Relaxed structures: BaSrZrTaO6

Shear strain was applied to BaSrZrTaO6 between [001] and [110]. The strain is the decrease of the right angle between them, in hundredths of a radian. Indices refer to the conventional cell of the ordered crystal (P4/nmm). On the cubic axes of the simpler crystal in which Sr and Ba aren't told apart, [001] is of the type <100> and [110] is of the type <100>. Only the atoms relaxed in the strained cells.

BaSrZrTaO6 (P4/nmm), relaxed in HSE06:
{"group": "P4/nmm", "origin": 2, "cell": {"a": 5.809, "c": 8.222}, "sites": [["Ba", "2b", 0.25, 0.75, 0.5], ["O", "2c", 0.25, 0.25, 0.5066], ["O", "2c", 0.25, 0.25, 0.9953], ["O", "8j", 0.0056, 0.0056, 0.7564], ["Sr", "2a", 0.25, 0.75, 0], ["Ta", "2c", 0.25, 0.25, 0.7535], ["Zr", "2c", 0.25, 0.25, 0.2473]]}
